Relaxed structures: SnGeSi

In SnGeSi, every Ge atom was replaced by C or Pb. Each began in the structure of SnGeSi, and the atoms and the lattice relaxed within its symmetry.

SnGeSi (P3m1), relaxed in PBEsol (VASP):
{"group": "P3m1", "cell": {"a": 4.152, "c": 10.234}, "sites": [["Ge", "1a", 0, 0, 0.5003], ["Ge", "1b", "1/3", "2/3", 0.8515], ["Si", "1b", "1/3", "2/3", 0.0856], ["Si", "1c", "2/3", "1/3", 0.1509], ["Sn", "1a", 0, 0, 0.7567], ["Sn", "1c", "2/3", "1/3", 0.4051]]}

SnGeSi (P3m1), relaxed in PBE (CP2K):
{"group": "P3m1", "cell": {"a": 4.219, "c": 10.406}, "sites": [["Ge", "1a", 0, 0, 0.4997], ["Ge", "1b", "1/3", "2/3", 0.8519], ["Si", "1b", "1/3", "2/3", 0.0855], ["Si", "1c", "2/3", "1/3", 0.1508], ["Sn", "1a", 0, 0, 0.7574], ["Sn", "1c", "2/3", "1/3", 0.4047]]}

SnCSi (P3m1), relaxed in PBEsol (VASP):
{"group": "P3m1", "cell": {"a": 3.64, "c": 8.999}, "sites": [["C", "1a", 0, 0, 0.5174], ["C", "1b", "1/3", "2/3", 0.8382], ["Si", "1b", "1/3", "2/3", 0.0489], ["Si", "1c", "2/3", "1/3", 0.149], ["Sn", "1a", 0, 0, 0.7595], ["Sn", "1c", "2/3", "1/3", 0.437]]}

SnCSi (P3m1), relaxed in PBE (CP2K):
{"group": "P3m1", "cell": {"a": 3.688, "c": 9.082}, "sites": [["C", "1a", 0, 0, 0.5171], ["C", "1b", "1/3", "2/3", 0.8407], ["Si", "1b", "1/3", "2/3", 0.0497], ["Si", "1c", "2/3", "1/3", 0.1469], ["Sn", "1a", 0, 0, 0.76], ["Sn", "1c", "2/3", "1/3", 0.4356]]}

SnPbSi (P3m1), unstable to distortion according to a learned potential, relaxed in PBEsol (VASP):
{"group": "P3m1", "cell": {"a": 4.391, "c": 11.207}, "sites": [["Pb", "1a", 0, 0, 0.4957], ["Pb", "1b", "1/3", "2/3", 0.8643], ["Si", "1b", "1/3", "2/3", 0.1035], ["Si", "1c", "2/3", "1/3", 0.1513], ["Sn", "1a", 0, 0, 0.7519], ["Sn", "1c", "2/3", "1/3", 0.3832]]}

SnPbSi (P3m1), unstable to distortion according to a learned potential, relaxed in PBE (CP2K):
{"group": "P3m1", "cell": {"a": 4.467, "c": 11.322}, "sites": [["Pb", "1a", 0, 0, 0.4948], ["Pb", "1b", "1/3", "2/3", 0.862], ["Si", "1b", "1/3", "2/3", 0.1023], ["Si", "1c", "2/3", "1/3", 0.1522], ["Sn", "1a", 0, 0, 0.7531], ["Sn", "1c", "2/3", "1/3", 0.3855]]}

SnPbSi (P3m1), held on the lattice of SnGeSi, relaxed in PBEsol (VASP):
{"group": "P3m1", "cell": {"a": 4.152, "c": 10.234}, "sites": [["Pb", "1a", 0, 0, 0.4881], ["Pb", "1b", "1/3", "2/3", 0.9078], ["Si", "1b", "1/3", "2/3", 0.1833], ["Si", "1c", "2/3", "1/3", 0.0777], ["Sn", "1a", 0, 0, 0.7561], ["Sn", "1c", "2/3", "1/3", 0.337]]}
